Triclinic Hg4C4PN7 from first principles

This crystal was modelled from HgCN2 (P21/c) by replacing 12.5% of the N by P in an ordered pattern.

How was it computed?
We optimised the atoms and lattice with plane-wave r2SCAN+rVV10 in our DFT code. We then ran the hybrid HSE06 (our DFT code) on the result.

Computing times, on virtual CPUs of a shared AMD EPYC server
Method | k-points | One run
r2SCAN+rVV10 (our DFT code) | 6×5×5 | 2.3 min on 2 CPUs
HSE06 (our DFT code) | 3×3×3 | 1.7 min on 2 CPUs
One run is the wall time to compute the 16-atom cell from scratch, at fixed geometry with those k-points, plus any analysis of its bands, orbitals and charges, which differs between methods. Semilocal runs correct the energies, forces and stresses of HSE06 (our DFT code) for a coarse k-mesh, and a single run's time leaves them out.

An atom moved by 0.9 Å as the cell relaxed, so its bonds may not be those that it was built with. Spin-orbit coupling is left out of the properties listed below, though the crystal holds Hg. The formation energy's elemental references include diamond-cubic C and orthorhombic P. The HSE06 k-mesh is coarse, which can put its gap about 0.05 eV off.

What does the calculation predict?
Band gap (eV): r2SCAN+rVV10 gives 2.24, HSE06 gives 3.13
Formation energy (eV/atom): r2SCAN+rVV10 gives 0.386
Volume per atom (Å³): r2SCAN+rVV10 gives 16.44

In r2SCAN+rVV10 the gap is indirect; the valence edge is mainly N p. Local-orbital LDA in the program SIESTA has no result, as its relaxation didn't settle in 14 steps.

What is known of its stability?
At 0 K, r2SCAN+rVV10 finds no imaginary vibration at the zone centre. In r2SCAN+rVV10 it is unstable against its elements.

Where are the atoms?
The crystal is triclinic (P1). Its primitive cell in fractional coordinates:
a, b, c = 5.361, 7.083, 7.186 Å; α, β, γ = 93.89°, 104.82°, 90.37°
C 0.468 0.1736 0.3428
C 0.5697 0.8439 0.6829
C 0.5336 0.638 0.2161
C 0.4516 0.3635 0.7957
P 0.1913 0.1265 0.1544
N 0.8139 0.8474 0.7564
N 0.7735 0.6393 0.305
N 0.2114 0.35 0.7078
N 0.3093 0.6334 0.1381
N 0.6766 0.3743 0.8701
N 0.6685 0.2143 0.4477
N 0.3417 0.8422 0.6199
Hg 0.0079 0.5954 0.7388
Hg 0.9617 0.3934 0.2282
Hg 0.0201 0.0951 0.7311
Hg 0.0013 0.8696 0.265